Relaxed structures: Sn2Si5CGe6

One point defect at a time was put into Sn2Si5CGe6: Ge vacancy (site 2 of 6); C-on-Ge antisite (site 5 of 6); Cu interstitial. The perfect cell has 28 atoms. Its lattice was held, and the atoms relaxed.

Sn2Si5CGe6 (P1), relaxed in r2SCAN:
28
Lattice="0 -7.81 0 8.5698 -1.9525 -0.0268 4.9336 1.9525 8.8092" pbc="T T T"
Si 8.44 -5.853 0.36
Si 8.44 -1.948 0.36
Ge 4.875 -7.814 0.915
Ge 4.875 -3.909 0.915
Sn 3.218 -5.861 1.302
Sn 3.218 -1.955 1.302
C 7.752 -5.86 2.167
C 7.752 -1.955 2.167
Si 6.825 -7.804 2.338
Si 6.825 -3.899 2.338
Ge 10.46 -7.814 3.493
Ge 10.46 -3.909 3.493
Si 9.083 -5.862 3.565
Si 9.083 -1.957 3.565
Ge 5.67 -3.901 4.448
Ge 5.67 0.004 4.448
Sn 4.052 -5.855 4.988
Sn 4.052 -1.95 4.988
Ge 8.418 -5.86 5.941
Ge 8.418 -1.955 5.941
Si 7.072 -3.908 6.35
Si 7.072 -0.003 6.35
Ge 11.726 -7.809 7.401
Si 10.334 -5.857 7.425
Ge 11.726 -3.904 7.401
Si 10.334 -1.952 7.425
Ge 6.077 -3.9 8.545
Ge 6.077 0.005 8.545

A neutral Ge vacancy (site 2 of 6) in Sn2Si5CGe6 (P1), 28-atom cell, relaxed in r2SCAN:
27
Lattice="0 -7.81 0 8.5698 -1.9525 -0.0268 4.9336 1.9525 8.8092" pbc="T T T"
Si 8.499 -1.84 0.248
Si 8.453 -5.854 0.266
Ge 4.972 -7.829 0.807
Ge 4.998 -3.909 0.766
Sn 3.271 -1.967 1.244
Sn 3.296 -5.861 1.419
C 8.023 -1.454 2.01
C 7.765 -5.991 2.101
Si 6.9 -7.775 2.288
Si 6.595 -4.51 2.478
Ge 10.44 -3.873 3.434
Si 9.147 -1.824 3.447
Si 9.146 -5.906 3.515
Ge 10.688 -7.783 3.775
Ge 5.587 0.251 4.362
Ge 5.351 -4.486 4.601
Sn 4.16 -1.989 4.8
Ge 8.35 -1.933 5.785
Ge 8.406 -5.821 5.872
Si 7.037 -3.899 6.233
Si 7.034 0.046 6.254
Sn 11.89 -7.736 6.5
Ge 11.772 -3.903 7.246
Si 10.362 -1.971 7.22
Si 10.338 -5.804 7.289
Ge 6.2 -3.846 8.49
Ge 6.095 0.041 8.502

A neutral Ge vacancy (site 2 of 6) in Sn2Si5CGe6 (P1), 28-atom cell, relaxed in PBEsol:
27
Lattice="0 -7.768 0 8.5587 -1.942 -0.0311 4.9227 1.942 8.7862" pbc="T T T"
Si 8.437 -5.83 0.271
Si 8.482 -1.837 0.257
Ge 4.975 -7.779 0.796
Ge 5.031 -3.875 0.752
Sn 3.274 -1.958 1.269
Sn 3.298 -5.808 1.409
C 7.997 -1.453 2.013
C 7.762 -5.96 2.093
Si 6.888 -7.719 2.289
Si 6.656 -4.43 2.475
Si 9.138 -1.802 3.437
Si 9.133 -5.89 3.498
Ge 10.414 -3.852 3.461
Ge 2.156 -5.796 3.816
Ge 5.527 -7.453 4.341
Ge 5.299 -4.529 4.546
Sn 4.182 -1.989 4.777
Ge 8.38 -5.794 5.843
Ge 8.307 -1.918 5.752
Si 6.986 -3.883 6.186
Si 6.988 0.05 6.233
Sn 11.917 -7.724 6.512
Si 10.323 -5.798 7.249
Ge 11.752 -3.889 7.224
Si 10.325 -1.964 7.171
Ge 6.186 -3.83 8.458
Ge 6.081 0.035 8.495

A neutral C-on-Ge antisite (site 5 of 6) in Sn2Si5CGe6 (P1), 28-atom cell, relaxed in r2SCAN:
28
Lattice="0 -7.81 0 8.5698 -1.9525 -0.0268 4.9336 1.9525 8.8092" pbc="T T T"
Si 8.408 -5.853 0.296
Si 8.422 -1.936 0.443
Ge 4.736 -4.033 0.797
Ge 4.882 -7.82 0.906
Sn 3.06 -5.979 1.331
Sn 3.192 -1.966 1.343
C 7.746 -5.972 2.145
Si 6.687 -4.318 2.262
C 7.963 -1.515 2.263
Si 6.845 -7.781 2.365
Ge 10.37 -3.831 3.529
Si 9.112 -5.868 3.573
Ge 10.583 -7.788 3.678
Si 9.05 -1.827 3.848
Ge 5.753 -3.861 4.439
Ge 5.719 -0.05 4.49
Sn 4.035 -1.966 4.927
Sn 4.244 -5.842 5.175
Ge 8.418 -5.844 5.932
C 8.425 -1.904 5.948
Si 7.323 -3.581 6.225
Si 7.274 -0.261 6.286
Si 10.018 -1.959 7.204
Ge 11.624 -3.846 7.331
Si 10.331 -5.861 7.401
Ge 11.616 -0.077 7.47
Ge 6.058 -3.873 8.367
Ge 6.112 -0.025 8.509

A neutral C-on-Ge antisite (site 5 of 6) in Sn2Si5CGe6 (P1), 28-atom cell, relaxed in PBEsol:
28
Lattice="0 -7.768 0 8.5587 -1.942 -0.0311 4.9227 1.942 8.7862" pbc="T T T"
Si 8.402 -5.833 0.3
Si 8.405 -1.954 0.47
Ge 4.736 -4.016 0.776
Ge 4.893 -7.758 0.89
Sn 3.031 -5.946 1.335
Sn 3.193 -1.939 1.357
C 7.746 -5.953 2.135
Si 6.743 -4.254 2.206
C 7.951 -1.517 2.281
Si 6.849 -7.727 2.353
Ge 10.332 -3.812 3.532
Si 9.09 -5.854 3.557
Ge 10.575 -7.759 3.702
Si 9.015 -1.819 3.877
Ge 5.767 -3.817 4.38
Ge 5.706 -0.047 4.462
Sn 4.019 -1.959 4.913
Sn 4.268 -5.787 5.186
Ge 8.379 -5.814 5.905
C 8.404 -1.891 5.918
Si 7.306 -3.55 6.196
Si 7.254 -0.27 6.264
Si 9.983 -1.947 7.154
Ge 11.603 -3.816 7.32
Si 10.307 -5.83 7.353
Ge 11.595 -0.089 7.469
Ge 6.021 -3.878 8.322
Ge 6.103 -0.033 8.488

A neutral Cu interstitial in Sn2Si5CGe6 (P1), 28-atom cell, spin-polarized, relaxed in r2SCAN:
29
Lattice="0 -7.81 0 8.5698 -1.9525 -0.0268 4.9336 1.9525 8.8092" pbc="T T T"
Si 8.528 -5.861 0.316
Si 8.488 -2.119 0.344
Ge 4.859 -7.76 0.854
Ge 4.915 -3.978 0.918
Sn 3.172 -5.847 1.266
Sn 3.324 -1.994 1.293
C 7.877 -5.677 2.143
C 7.945 -2.444 2.133
Si 6.901 -3.988 2.331
Si 6.312 -6.707 2.45
Cu 6.498 -1.153 2.363
Ge 10.445 -7.923 3.47
Ge 2.076 -2.033 3.549
Si 9.194 -5.882 3.565
Si 9.158 -2.139 3.554
Ge 5.714 -4.053 4.441
Ge 5.708 0.01 4.495
Sn 4.009 -5.915 5.034
Sn 4.217 -2.047 4.99
Ge 8.518 -5.888 5.942
Ge 8.454 -2.071 5.913
Si 7.225 -0.057 6.298
Si 7.091 -4.002 6.367
Si 10.439 -5.869 7.406
Ge 11.8 -3.904 7.378
Si 10.347 -2.014 7.414
Ge 11.718 -0.069 7.448
Ge 6.022 -3.998 8.544
Ge 6.22 -0.054 8.462

A neutral Cu interstitial in Sn2Si5CGe6 (P1), 28-atom cell, spin-polarized, relaxed in PBEsol (doubtful):
29
Lattice="0 -7.768 0 8.5587 -1.942 -0.0311 4.9227 1.942 8.7862" pbc="T T T"
Si 8.524 -5.823 0.327
Si 8.504 -2.147 0.379
Ge 4.824 -7.436 0.84
Ge 4.966 -3.885 0.931
Sn 3.054 -5.624 1.349
Sn 3.372 -1.82 1.308
Cu 6.3 -1.502 1.798
C 7.957 -2.533 2.144
C 7.875 -5.732 2.153
Si 6.569 -7.083 2.387
Si 6.921 -4.074 2.352
Ge 10.385 -7.898 3.558
Si 9.187 -5.848 3.573
Si 9.117 -2.163 3.57
Ge 2.099 -2.018 3.563
Ge 5.709 -4.026 4.435
Ge 5.653 0.151 4.484
Sn 4.286 -1.967 4.948
Sn 3.955 -5.805 5.108
Ge 8.507 -5.838 5.935
Ge 8.399 -2.069 5.907
Si 7.198 -0.04 6.26
Si 7.052 -3.994 6.386
Ge 11.825 -3.836 7.327
Si 10.426 -5.772 7.387
Si 10.309 -1.997 7.38
Ge 11.661 -0.038 7.525
Ge 6.247 -0.064 8.442
Ge 5.964 -3.988 8.54
